Computed properties of YSc2Au3 (P4/mmm)

YSc2Au3 was built from YSc2Pd3 (P4/mmm) by replacing Pd by Au.

Method
We optimised the atoms and lattice with plane-wave r2SCAN in our DFT code, keeping the symmetry. For comparison we relaxed it with PBEsol (our DFT code).

Computing times, on virtual CPUs of a shared AMD EPYC server
Method | k-points | One run
r2SCAN (our DFT code) | 12×12×4 | 53 s on 1 CPU
PBEsol (our DFT code) | 12×12×4 | 34 s on 1 CPU
r2SCAN+rVV10 (our DFT code) | 12×12×4 | 34 s on 1 CPU
HSE06 (our DFT code) | 10×10×3 | 35 s on 6 CPUs
One run is the wall time to compute the 6-atom cell from scratch, at fixed geometry with those k-points, plus any analysis of its bands, orbitals and charges, which differs between methods.

The plasma energy is the unscreened one, from the bands' slopes on the Fermi surface, which was sampled on a fine grid of its own, and not on the k-mesh. It is not the plasmon's energy, which is shifted by transitions between bands. Among metals that have been measured, Drude fits to optical data mostly come within 10% of such values for simple and noble metals. They are up to about 40% lower for transition metals and their compounds, and lower still for strongly correlated ones. The mean over directions is a root mean square, and can be far from the value in any one direction: here the values in the basal plane and along c differ by a factor of up to 1.5. Spin-orbit coupling can matter with Au: in tests on metals with 5d elements, it lowered the plasma energy by 5% typically and 17% at most. The product ρλ of resistivity and mean free path follows from the Fermi surface alone, which was sampled on a fine grid of its own, and not on the k-mesh. It assumes one mean free path λ for all electrons, and gives neither ρ nor λ by itself. The smaller it is, the less resistivity a thin film's or wire's surfaces add. As a guide to real films it is rough: among metals that have been measured, fits to resistivity against thickness match it for some, and are larger for most, at times tenfold. The mean over directions is a harmonic one, and can be far from the value in any one direction: here the values in the basal plane and along c differ by a factor of up to 2.2. Spin-orbit coupling can matter with Au: in tests on W and Pt, it raised ρλ by 10 to 25%.

Properties
Property | Method and value
Formation energy (eV/atom) | r2SCAN gives −0.893, PBEsol gives −0.839
Volume per atom (Å³) | r2SCAN gives 20.52, PBEsol gives 19.99
Drude plasma energy (mean over directions), in eV | r2SCAN gives 5.06, PBEsol gives 4.93
Resistivity times mean free path, ρλ (mean over directions), in 10⁻¹⁶ Ω m² | r2SCAN gives 11.88, PBEsol gives 10.97

It has no band gap in r2SCAN. It has none in HSE06 either.

Stability
At 0 K, PBEsol finds an imaginary vibration in a supercell of 192 atoms, which may only come from too few k-points, though PBEsol in the program VASP finds no imaginary vibration at the zone centre.

Structure
The crystal is tetragonal (P4/mmm). Its primitive cell in POSCAR format:
YSc2Au3
1.0
3.4558 0 0
0 3.4558 0
0 0 10.3078
Sc Y Au
2 1 3
Direct
0 0 0.3397
0 0 0.6603
0 0 0
0.5 0.5 0.5
0.5 0.5 0.1894
0.5 0.5 0.8106